Relaxed structures: In2AlAsSb2

In In2AlAsSb2, a fraction x of the In atoms was replaced by Ga. Every composition used one cell of 12 atoms with 4 of these sites, and the atoms and the lattice relaxed.

In2AlAsSb2 (F222), relaxed in r2SCAN (VASP):
{"group": "F222", "cell": {"a": 3.159, "b": 7.838, "c": 23.891}, "sites": [["Al", "4c", 0.25, 0.25, 0.25], ["As", "4a", 0, 0, 0], ["In", "8h", 0.25, 0.25, 0.5776], ["Sb", "8g", 0, 0, 0.3264]]}

In2AlAsSb2 (F222), relaxed in PBEsol (VASP):
{"group": "F222", "cell": {"a": 3.117, "b": 7.795, "c": 23.687}, "sites": [["Al", "4c", 0.25, 0.25, 0.25], ["As", "4a", 0, 0, 0], ["In", "8h", 0.25, 0.25, 0.5778], ["Sb", "8g", 0, 0, 0.3271]]}

In3GaAl2As2Sb4 (C2), unstable to distortion according to a learned potential, relaxed in PBEsol (VASP):
{"group": "C2", "cell": {"a": 7.723, "b": 23.383, "c": 3.103, "beta": 90.15}, "sites": [["Al", "2a", 0, 0.4998, 0], ["Al", "2b", 0, 0.9967, 0.5], ["As", "4c", 0.2393, 0.2547, 0.2801], ["Ga", "2b", 0, 0.328, 0.5], ["In", "2a", 0, 0.1733, 0], ["In", "2a", 0, 0.8276, 0], ["In", "2b", 0, 0.6739, 0.5], ["Sb", "4c", 0.2411, 0.419, 0.7372], ["Sb", "4c", 0.2478, 0.0767, 0.7465]]}

InGaAlAsSb2 (C222), unstable to distortion according to a learned potential, relaxed in PBEsol (VASP):
{"group": "C222", "cell": {"a": 7.655, "b": 23.062, "c": 3.093}, "sites": [["Al", "2a", 0, 0, 0], ["Al", "2c", 0, 0.5, 0.5], ["As", "4k", 0.25, 0.25, 0.8061], ["Ga", "4g", 0, 0.326, 0], ["In", "4h", 0, 0.1735, 0.5], ["Sb", "8l", 0.2433, 0.4193, 0.2345]]}

InGa3Al2As2Sb4 (C2), unstable to distortion according to a learned potential, relaxed in PBEsol (VASP):
{"group": "C2", "cell": {"a": 7.573, "b": 22.774, "c": 3.071, "beta": 90.04}, "sites": [["Al", "2a", 0, 0.5029, 0], ["Al", "2b", 0, 0.0001, 0.5], ["As", "4c", 0.24, 0.2459, 0.28], ["Ga", "2a", 0, 0.1736, 0], ["Ga", "2b", 0, 0.3249, 0.5], ["Ga", "2b", 0, 0.6738, 0.5], ["In", "2a", 0, 0.8247, 0], ["Sb", "4c", 0.2415, 0.4194, 0.7368], ["Sb", "4c", 0.2481, 0.0846, 0.749]]}

Ga2AlAsSb2 (F222), relaxed in r2SCAN (VASP):
{"group": "F222", "cell": {"a": 3.099, "b": 7.513, "c": 22.604}, "sites": [["Al", "4c", 0.25, 0.25, 0.25], ["As", "4a", 0, 0, 0], ["Ga", "8h", 0.25, 0.25, 0.5747], ["Sb", "8g", 0, 0, 0.3339]]}

Ga2AlAsSb2 (F222), relaxed in PBEsol (VASP):
{"group": "F222", "cell": {"a": 3.049, "b": 7.494, "c": 22.488}, "sites": [["Al", "4c", 0.25, 0.25, 0.25], ["As", "4a", 0, 0, 0], ["Ga", "8h", 0.25, 0.25, 0.5747], ["Sb", "8g", 0, 0, 0.3346]]}
